Relaxed structures: LiCoPO4

One point defect at a time was put into LiCoPO4: Co-on-P antisite; P interstitial; H interstitial. The perfect cell has 35 atoms. Its lattice was held, and the atoms relaxed.

A neutral Co-on-P antisite in LiCoPO4 (I-4), 35-atom cell, spin-polarized, relaxed in PBEsol (VASP) (doubtful):
{"group": "I-4", "cell": {"a": 10.622, "c": 7.321}, "sites": [["Co", "2b", 0, 0, 0.5], ["Co", "2d", 0, 0.5, 0.75], ["Co", "8g", 0.1003, 0.8061, 0.2557], ["Li", "2c", 0, 0.5, 0.25], ["Li", "8g", 0.1013, 0.7982, 0.7547], ["O", "8g", 0.0135, 0.6571, 0.8844], ["O", "8g", 0.0461, 0.1263, 0.6384], ["O", "8g", 0.058, 0.1863, 0.1209], ["O", "8g", 0.0887, 0.6422, 0.3752], ["O", "8g", 0.2133, 0.259, 0.8819], ["P", "8g", 0.1, 0.2996, 0.0021]]}

A neutral P interstitial in LiCoPO4 (I-4), 35-atom cell, spin-polarized, relaxed in PBEsol (VASP):
36
Lattice="0 0 7.3214 -7.1252 2.3751 -3.6607 -2.3751 -7.1252 -3.6607" pbc="T T T"
P -7.408 -4.912 -5.544
O -8.046 -0.946 -4.58
P -6.039 -3.663 -4.466
Co -7.192 -2.209 -3.394
Li -4.359 -4.934 -3.103
O -8.53 -3.401 -2.65
O -3.715 -3.2 -2.642
O -5.63 -1.424 -2.639
P -4.724 -2.381 -1.795
O -5.661 -3.377 -1.09
O -4.006 -6.16 -0.953
O -5.929 1.299 -1.013
O -3.907 -1.486 -0.837
Co -0.158 -0.091 -0.077
Li -2.419 -2.4 0.025
Co -4.848 -0.005 -0.022
Li -7.006 -2.518 0.131
Co -4.877 -4.689 0.195
O -3.162 -3.971 0.839
O -6.364 -0.815 0.849
O -6.415 -5.74 0.907
O -8.257 -3.95 0.906
O -1.542 -0.917 1.002
O -3.404 0.829 0.97
O -5.46 -3.138 1.506
P -2.341 -4.82 1.82
P -7.219 0.001 1.825
P -2.48 -0.03 1.87
O -3.305 -5.672 2.694
O -1.448 -3.896 2.692
O -3.327 -0.975 2.75
O -6.289 0.884 2.696
Co -2.33 -2.412 3.595
Li -4.817 -0.056 3.58
Li -0.143 0.005 3.668
O -1.059 -1.438 4.71

A neutral H interstitial in LiCoPO4 (I-4), 35-atom cell, spin-polarized, relaxed in PBEsol (VASP):
36
Lattice="0 0 7.3214 -7.1252 2.3751 -3.6607 -2.3751 -7.1252 -3.6607" pbc="T T T"
P -7.082 -4.71 -5.584
O -7.981 -0.871 -4.58
O -6.346 -3.92 -4.509
Li -4.726 -4.679 -3.655
Co -7.095 -2.316 -3.584
O -3.87 -3.159 -2.758
O -8.565 -3.228 -2.663
O -5.647 -1.318 -2.669
P -4.729 -2.263 -1.826
H -6.212 0.772 -1.639
O -5.667 1.363 -1.055
O -5.635 -3.189 -0.97
O -3.788 -1.406 -0.95
O -3.748 -6.185 -0.906
Co -9.472 -4.693 -0.181
Co -4.689 -4.667 -0.09
Li -7.128 -2.331 -0.046
Li -2.318 -2.304 0.001
Li -2.393 -7.036 0.142
Co -4.617 -0.056 0.228
O -6.166 -5.602 0.9
O -8.026 -3.839 0.911
O -3.249 -3.775 0.911
O -6.204 -0.932 0.954
O -1.31 -0.855 0.965
O -3.13 0.966 0.955
P -2.367 -4.661 1.821
P -7.081 -0.003 1.833
P -2.233 0.048 1.827
O -3.286 -5.554 2.693
O -1.458 -3.756 2.695
O -3.18 -0.872 2.651
O -6.14 0.916 2.666
Li -4.64 0.018 3.559
Co -2.351 -2.319 3.679
O -0.853 -1.462 4.615
